Tetragonal PtGeO2 from first principles

PtGeO2 was built from SnGeO2 (Cmc21; itself made from SnO by substitution) by replacing Sn by Pt.

How was it computed?
rev-vdW-DF2: plane-wave DFT (VASP), gave the structure
PBE0@PBE: hybrid DFT (GPAW), at the rev-vdW-DF2 geometry
r2SCAN+rVV10: meta-GGA DFT (VASP), relaxed for itself

Computing times, on virtual CPUs of a shared server
Method | k-points | One run
rev-vdW-DF2 (VASP) | 8×8×7 | not given
r2SCAN+rVV10 (VASP) | 8×8×7 | not given
PBE0@PBE (GPAW) | 5×5×4 | 89 s on 2 CPUs
One run is the wall time to compute the 4-atom cell from scratch, at fixed geometry with those k-points, plus any analysis of its bands, orbitals and charges, which differs between methods.

The cell's proportions changed by 34% as it relaxed. A machine-learned potential finds that this structure, once disturbed, distorts and gains at least 143 meV per atom. Spin-orbit coupling is left out of the properties listed below, though the crystal holds Pt.

Where are the atoms?
The crystal is tetragonal (P4mm). Its primitive cell in JSON:
{"lattice_angstrom": [[2.7756, -2.7756, 0.0], [2.7756, 2.7756, 0.0], [0.0, 0.0, 3.6201]], "species": ["O", "O", "Ge", "Pt"], "fractional": [[0.0, 0.5, 0.4584], [0.5, 0.0, 0.4584], [0.5, 0.5, 0.7574], [0.0, 0.0, 0.3259]]}

What does the calculation predict?
Band gap (eV): rev-vdW-DF2 gives 0.61, PBE0@PBE gives 2.49, r2SCAN+rVV10 gives 0.85
Formation energy (eV/atom): rev-vdW-DF2 gives −0.554
Volume per atom (Å³): rev-vdW-DF2 gives 13.94, r2SCAN+rVV10 gives 13.81
Harmonic-mean hole mass (m_e): r2SCAN+rVV10 gives 1.21
Highest TO phonon at Γ (cm⁻¹): rev-vdW-DF2 gives 599

In rev-vdW-DF2 the gap is indirect; the valence edge is mainly Pt d and O p; the conduction edge is mainly Pt d and O p.

What is known of its stability?
At 0 K, rev-vdW-DF2 finds it unstable, with imaginary vibration at the zone centre (down to 68i cm⁻¹).